Relaxed structures: CdCl2

Sheets with different numbers of (001) layers were taken from layered CdCl2, stacked as in the bulk. Each sheet stands free in vacuum, and its atoms and in-plane lattice relaxed.

A sheet of CdCl2 (P-4m2), 1 layer, unstable to distortion according to a learned potential, relaxed in PBE+D3(BJ) (Quantum ESPRESSO):
3
Lattice="3.9706 0 0 0 3.9706 0 0 0 15.9198" pbc="T T F"
Cl 0 1.985 6.442
Cd 1.985 1.985 7.96
Cl 1.985 0 9.478

A sheet of CdCl2 (P-4m2), 2 layers, relaxed in PBE+D3(BJ) (Quantum ESPRESSO) (doubtful):
6
Lattice="4.0026 0 0 0 4.0026 0 0 0 21.1202" pbc="T T F"
Cl 0 2.001 6.373
Cd 2.001 2.001 7.873
Cl 2.001 0 9.362
Cl 0 2.001 11.758
Cd 2.001 2.001 13.248
Cl 2.001 0 14.747

A sheet of CdCl2 (P-4m2), 4 layers, relaxed in PBE+D3(BJ) (Quantum ESPRESSO) (doubtful):
12
Lattice="4.0261 0 0 0 4.0261 0 0 0 31.5211" pbc="T T F"
Cl 0 2.013 6.337
Cd 2.013 2.013 7.824
Cl 2.013 0 9.3
Cl 0 2.013 11.651
Cd 2.013 2.013 13.126
Cl 2.013 0 14.599
Cl 0 2.013 16.922
Cd 2.013 2.013 18.395
Cl 2.013 0 19.87
Cl 0 2.013 22.221
Cd 2.013 2.013 23.697
Cl 2.013 0 25.184
